Tetragonal SrMnSi2 from first principles

This crystal was built from SrMnSn2 (I4/mmm; itself made from SrMnBi2 by substitution) by replacing Sn by Si.

Method
The geometry is from PBE (VASP, 500 eV cutoff) under symmetry constraints. Values from the machine-learned potential MACE-MPA-0 follow a separate relaxation.

Computing times, on virtual CPUs of a shared server
Method | k-points | One run
PBE (VASP) | 8×8×8 | 3.7 min on 4 CPUs
MACE-MPA-0 | n/a | under 1 s on 1 CPU
One run is the wall time to compute the 8-atom cell from scratch, at fixed geometry with those k-points, plus any analysis of its bands, orbitals and charges, which differs between methods.

A machine-learned potential finds that this structure, once disturbed, distorts and gains at least 48 meV per atom. The density of states is a broadened average over interpolated bands, and can be 20% or more from the value at the Fermi level itself. The formation energy's elemental references include antiferromagnetic fcc Mn. Bulk SrMnSi2 was computed with parallel spins. At its relaxed geometry under PBE, the lower of two antiparallel starts ends within 15 meV per magnetic atom, so the true order is left open.

Properties
Property | PBE | MACE-MPA-0
Formation energy (eV/atom) | −0.163 | −0.207
Spin moment per atom (μB) | 0.53 | n/a
Volume per atom (Å³) | 21.35 | 20.76
Bulk modulus (GPa) | n/a | 64
Density of states at E_F (states/eV per atom) | 0.62 | n/a

It has no band gap in PBE, and the states at the Fermi level are mainly Mn d and Si p.

Stability
At 0 K, MACE-MPA-0 finds it unstable, with imaginary vibration in a supercell of 32 atoms (down to 55i cm⁻¹).

Structure
The crystal is tetragonal (I4/mmm). Its primitive cell in extended XYZ format, in Å:
8
Lattice="0 -3.8501 0 -3.8501 0 0 1.925 -1.925 -11.5233" pbc="T T T"
Mn -1.925 -3.85 -5.762
Mn 0 -1.925 -5.762
Sr -1.925 -1.925 -8.841
Sr 0 -3.85 -2.682
Si 0 -1.925 0
Si -1.925 0 0
Si -1.925 -1.925 -4.428
Si 0 -3.85 -7.095